Relaxed structures: NbMo

In NbMo, every Mo atom was replaced by Ta or W. Each began in the structure of NbMo, and the atoms and the lattice relaxed within its symmetry.

NbMo (R-3m), unstable to distortion according to a learned potential, relaxed in WC (GPAW):
{"group": "R-3m", "cell": {"a": 3.077, "c": 12.32}, "sites": [["Mo", "3a", 0, 0, 0], ["Nb", "3b", 0, 0, 0.5]]}

NbTa (R-3m), unstable to distortion according to a learned potential, relaxed in PBEsol (Quantum ESPRESSO):
{"group": "R-3m", "cell": {"a": 3.087, "c": 13.086}, "sites": [["Nb", "3b", 0, 0, 0.5], ["Ta", "3a", 0, 0, 0]]}

NbTa (R-3m), unstable to distortion according to a learned potential, relaxed in WC (GPAW):
{"group": "R-3m", "cell": {"a": 3.09, "c": 13.156}, "sites": [["Nb", "3b", 0, 0, 0.5], ["Ta", "3a", 0, 0, 0]]}

NbW (R-3m), unstable to distortion according to a learned potential, relaxed in PBEsol (Quantum ESPRESSO):
{"group": "R-3m", "cell": {"a": 3.047, "c": 12.628}, "sites": [["Nb", "3b", 0, 0, 0.5], ["W", "3a", 0, 0, 0]]}

NbW (R-3m), unstable to distortion according to a learned potential, relaxed in WC (GPAW):
{"group": "R-3m", "cell": {"a": 3.052, "c": 12.659}, "sites": [["Nb", "3b", 0, 0, 0.5], ["W", "3a", 0, 0, 0]]}

NbW (R-3m), unstable to distortion according to a learned potential, relaxed in r2SCAN (VASP):
{"group": "R-3m", "cell": {"a": 3.069, "c": 12.757}, "sites": [["Nb", "3b", 0, 0, 0.5], ["W", "3a", 0, 0, 0]]}

NbTa (R-3m), held on the lattice of NbMo, relaxed in PBEsol (Quantum ESPRESSO):
{"group": "R-3m", "cell": {"a": 3.071, "c": 12.291}, "sites": [["Nb", "3b", 0, 0, 0.5], ["Ta", "3a", 0, 0, 0]]}

NbTa (R-3m), held on the lattice of NbMo, relaxed in WC (GPAW):
{"group": "R-3m", "cell": {"a": 3.077, "c": 12.32}, "sites": [["Nb", "3b", 0, 0, 0.5], ["Ta", "3a", 0, 0, 0]]}

NbTa (R-3m), held on the lattice of NbMo, relaxed in r2SCAN (VASP):
{"group": "R-3m", "cell": {"a": 3.1, "c": 12.399}, "sites": [["Nb", "3b", 0, 0, 0.5], ["Ta", "3a", 0, 0, 0]]}
